Relaxed structures: Cu2ZnHfSe4

A uniaxial stress strained Cu2ZnHfSe4 along [001]. Positive strain is tensile. The atoms and the rest of the lattice relaxed, so that the only stress is the imposed one.

Cu2ZnHfSe4 (I-4), -2% uniaxial strain along [001], relaxed in PBEsol (VASP):
{"group": "I-4", "cell": {"a": 5.671, "c": 11.115}, "sites": [["Cu", "2a", 0, 0, 0], ["Cu", "2c", 0, 0.5, 0.25], ["Hf", "2b", 0, 0, 0.5], ["Se", "8g", 0.237, 0.7562, 0.1281], ["Zn", "2d", 0, 0.5, 0.75]]}

Cu2ZnHfSe4 (I-4), -1% uniaxial strain along [001], relaxed in PBEsol (VASP):
{"group": "I-4", "cell": {"a": 5.647, "c": 11.228}, "sites": [["Cu", "2a", 0, 0, 0], ["Cu", "2c", 0, 0.5, 0.25], ["Hf", "2b", 0, 0, 0.5], ["Se", "8g", 0.237, 0.7561, 0.1281], ["Zn", "2d", 0, 0.5, 0.75]]}

Cu2ZnHfSe4 (I-4), +1% uniaxial strain along [001], relaxed in PBEsol (VASP):
{"group": "I-4", "cell": {"a": 5.599, "c": 11.455}, "sites": [["Cu", "2a", 0, 0, 0], ["Cu", "2c", 0, 0.5, 0.25], ["Hf", "2b", 0, 0, 0.5], ["Se", "8g", 0.2369, 0.7559, 0.1281], ["Zn", "2d", 0, 0.5, 0.75]]}

Cu2ZnHfSe4 (I-4), +2% uniaxial strain along [001], relaxed in PBEsol (VASP):
{"group": "I-4", "cell": {"a": 5.575, "c": 11.568}, "sites": [["Cu", "2a", 0, 0, 0], ["Cu", "2c", 0, 0.5, 0.25], ["Hf", "2b", 0, 0, 0.5], ["Se", "8g", 0.2369, 0.7559, 0.1281], ["Zn", "2d", 0, 0.5, 0.75]]}

Cu2ZnHfSe4 (I-4), +2% uniaxial strain along [001], other dimensions held, relaxed in PBEsol (VASP):
{"group": "I-4", "cell": {"a": 5.623, "c": 11.568}, "sites": [["Cu", "2a", 0, 0, 0], ["Cu", "2c", 0, 0.5, 0.25], ["Hf", "2b", 0, 0, 0.5], ["Se", "8g", 0.2377, 0.7553, 0.1278], ["Zn", "2d", 0, 0.5, 0.75]]}
